Relaxed structures: Mg7In

One point defect at a time was put into Mg7In: Mg vacancy (next to 12 Mg); In vacancy. The perfect cell has 64 atoms. Its lattice was held, and the atoms relaxed.

Mg7In (Fm-3m), relaxed in PBEsol (our DFT code):
{"group": "Fm-3m", "cell": {"a": 8.962}, "sites": [["In", "4b", 0, 0, 0.5], ["Mg", "4a", 0, 0, 0], ["Mg", "24d", 0, 0.25, 0.25]]}

Mg7In (Fm-3m), relaxed in optB88-vdW (VASP):
{"group": "Fm-3m", "cell": {"a": 9.001}, "sites": [["In", "4b", 0, 0, 0.5], ["Mg", "4a", 0, 0, 0], ["Mg", "24d", 0, 0.25, 0.25]]}

Mg7In (Fm-3m), relaxed in r2SCAN+D3(BJ)-ATM (our DFT code):
{"group": "Fm-3m", "cell": {"a": 8.918}, "sites": [["In", "4b", 0, 0, 0.5], ["Mg", "4a", 0, 0, 0], ["Mg", "24d", 0, 0.25, 0.25]]}

Mg7In (Fm-3m), relaxed in MS-PBEl (VASP):
{"group": "Fm-3m", "cell": {"a": 9.061}, "sites": [["In", "4b", 0, 0, 0.5], ["Mg", "4a", 0, 0, 0], ["Mg", "24d", 0, 0.25, 0.25]]}

Mg7In (Fm-3m), relaxed in LDA (CP2K):
{"group": "Fm-3m", "cell": {"a": 8.943}, "sites": [["In", "4b", 0, 0, 0.5], ["Mg", "4a", 0, 0, 0], ["Mg", "24d", 0, 0.25, 0.25]]}

A neutral Mg vacancy (next to 12 Mg) in Mg7In (Fm-3m), 64-atom cell, relaxed in r2SCAN (our DFT code):
{"group": "Fm-3m", "cell": {"a": 17.951}, "sites": [["In", "8c", 0.25, 0.25, 0.25], ["In", "24e", 0, 0, 0.2484], ["Mg", "4b", 0, 0, 0.5], ["Mg", "24d", 0, 0.25, 0.25], ["Mg", "48h", 0, 0.1251, 0.1251], ["Mg", "48i", 0, 0.1252, 0.3748], ["Mg", "96k", 0.1251, 0.1251, 0.2499]]}

A neutral Mg vacancy (next to 12 Mg) in Mg7In (Fm-3m), 64-atom cell, relaxed in PBEsol (our DFT code):
{"group": "Fm-3m", "cell": {"a": 17.925}, "sites": [["In", "8c", 0.25, 0.25, 0.25], ["In", "24e", 0, 0, 0.2486], ["Mg", "4b", 0, 0, 0.5], ["Mg", "24d", 0, 0.25, 0.25], ["Mg", "48h", 0, 0.1247, 0.1247], ["Mg", "48i", 0, 0.1252, 0.3748], ["Mg", "96k", 0.125, 0.125, 0.2499]]}

A neutral Mg vacancy (next to 12 Mg) in Mg7In (Fm-3m), 64-atom cell, relaxed in r2SCAN+D3(BJ)-ATM (our DFT code):
{"group": "Fm-3m", "cell": {"a": 17.836}, "sites": [["In", "8c", 0.25, 0.25, 0.25], ["In", "24e", 0, 0, 0.2485], ["Mg", "4b", 0, 0, 0.5], ["Mg", "24d", 0, 0.25, 0.25], ["Mg", "48h", 0, 0.1249, 0.1249], ["Mg", "48i", 0, 0.1252, 0.3748], ["Mg", "96k", 0.1251, 0.1251, 0.2499]]}

A neutral Mg vacancy (next to 12 Mg) in Mg7In (Fm-3m), 64-atom cell, relaxed in MS-PBEl (VASP):
{"group": "Fm-3m", "cell": {"a": 18.121}, "sites": [["In", "8c", 0.25, 0.25, 0.25], ["In", "24e", 0, 0, 0.2494], ["Mg", "4b", 0, 0, 0.5], ["Mg", "24d", 0, 0.25, 0.25], ["Mg", "48h", 0, 0.1246, 0.1246], ["Mg", "48i", 0, 0.1251, 0.3749], ["Mg", "96k", 0.125, 0.125, 0.2499]]}

A neutral In vacancy in Mg7In (Fm-3m), 64-atom cell, relaxed in r2SCAN (our DFT code):
{"group": "Fm-3m", "cell": {"a": 17.951}, "sites": [["In", "4a", 0, 0, 0], ["In", "24d", 0, 0.25, 0.25], ["Mg", "8c", 0.25, 0.25, 0.25], ["Mg", "24e", 0, 0, 0.2509], ["Mg", "48h", 0, 0.1252, 0.1252], ["Mg", "48i", 0, 0.1253, 0.3747], ["Mg", "96k", 0.1255, 0.1255, 0.25]]}

A neutral In vacancy in Mg7In (Fm-3m), 64-atom cell, relaxed in PBEsol (our DFT code):
{"group": "Fm-3m", "cell": {"a": 17.925}, "sites": [["In", "4a", 0, 0, 0], ["In", "24d", 0, 0.25, 0.25], ["Mg", "8c", 0.25, 0.25, 0.25], ["Mg", "24e", 0, 0, 0.2506], ["Mg", "48h", 0, 0.1251, 0.1251], ["Mg", "48i", 0, 0.1249, 0.3751], ["Mg", "96k", 0.1254, 0.1254, 0.25]]}

A neutral In vacancy in Mg7In (Fm-3m), 64-atom cell, relaxed in optB88-vdW (VASP):
{"group": "Fm-3m", "cell": {"a": 18.001}, "sites": [["In", "4a", 0, 0, 0], ["In", "24d", 0, 0.25, 0.25], ["Mg", "8c", 0.25, 0.25, 0.25], ["Mg", "24e", 0, 0, 0.2507], ["Mg", "48h", 0, 0.1252, 0.1252], ["Mg", "48i", 0, 0.1245, 0.3755], ["Mg", "96k", 0.1255, 0.1255, 0.25]]}

A neutral In vacancy in Mg7In (Fm-3m), 64-atom cell, relaxed in r2SCAN+D3(BJ)-ATM (our DFT code):
{"group": "Fm-3m", "cell": {"a": 17.836}, "sites": [["In", "4a", 0, 0, 0], ["In", "24d", 0, 0.25, 0.25], ["Mg", "8c", 0.25, 0.25, 0.25], ["Mg", "24e", 0, 0, 0.2509], ["Mg", "48h", 0, 0.1252, 0.1252], ["Mg", "48i", 0, 0.1251, 0.3749], ["Mg", "96k", 0.1255, 0.1255, 0.25]]}

A neutral In vacancy in Mg7In (Fm-3m), 64-atom cell, relaxed in MS-PBEl (VASP):
{"group": "Fm-3m", "cell": {"a": 18.121}, "sites": [["In", "4a", 0, 0, 0], ["In", "24d", 0, 0.25, 0.25], ["Mg", "8c", 0.25, 0.25, 0.25], ["Mg", "24e", 0, 0, 0.2505], ["Mg", "48h", 0, 0.1252, 0.1252], ["Mg", "48i", 0, 0.1249, 0.3751], ["Mg", "96k", 0.1255, 0.1255, 0.25]]}
